Relaxed structures: BaSr2CaSb2O

In BaSr2CaSb2O, every Ca atom was replaced by Mg, Zn or Cd. Each began in the structure of BaSr2CaSb2O, and the atoms and the lattice relaxed within its symmetry.

BaSr2CaSb2O (I4mm), relaxed in r2SCAN (VASP):
{"group": "I4mm", "cell": {"a": 4.987, "c": 17.683}, "sites": [["Ba", "2a", 0, 0, 0.9999], ["Ca", "2a", 0, 0, 0.6638], ["O", "2a", 0, 0, 0.7953], ["Sb", "2a", 0, 0, 0.1871], ["Sb", "2a", 0, 0, 0.4568], ["Sr", "4b", 0, 0.5, 0.3172]]}

BaSr2CaSb2O (I4mm), relaxed in PBEsol (Quantum ESPRESSO):
{"group": "I4mm", "cell": {"a": 4.918, "c": 17.457}, "sites": [["Ba", "2a", 0, 0, 0.0001], ["Ca", "2a", 0, 0, 0.6635], ["O", "2a", 0, 0, 0.7945], ["Sb", "2a", 0, 0, 0.1872], ["Sb", "2a", 0, 0, 0.4573], ["Sr", "4b", 0, 0.5, 0.3173]]}

BaSr2MgSb2O (I4mm), unstable to distortion according to a learned potential, relaxed in PBEsol (Quantum ESPRESSO):
{"group": "I4mm", "cell": {"a": 4.923, "c": 16.788}, "sites": [["Ba", "2a", 0, 0, 0.0021], ["Mg", "2a", 0, 0, 0.665], ["O", "2a", 0, 0, 0.7879], ["Sb", "2a", 0, 0, 0.1889], ["Sb", "2a", 0, 0, 0.4637], ["Sr", "4b", 0, 0.5, 0.3148]]}

BaSr2ZnSb2O (I4mm), unstable to distortion according to a learned potential, relaxed in PBEsol (Quantum ESPRESSO):
{"group": "I4mm", "cell": {"a": 4.792, "c": 18.699}, "sites": [["Ba", "2a", 0, 0, 0.0029], ["O", "2a", 0, 0, 0.7966], ["Sb", "2a", 0, 0, 0.1822], ["Sb", "2a", 0, 0, 0.4406], ["Sr", "4b", 0, 0.5, 0.3135], ["Zn", "2a", 0, 0, 0.6878]]}

BaSr2CdSb2O (I4mm), unstable to distortion according to a learned potential, relaxed in PBEsol (Quantum ESPRESSO):
{"group": "I4mm", "cell": {"a": 4.895, "c": 17.14}, "sites": [["Ba", "2a", 0, 0, 0.9921], ["Cd", "2a", 0, 0, 0.6285], ["O", "2a", 0, 0, 0.8391], ["Sb", "2a", 0, 0, 0.1853], ["Sb", "2a", 0, 0, 0.4603], ["Sr", "4b", 0, 0.5, 0.3159]]}
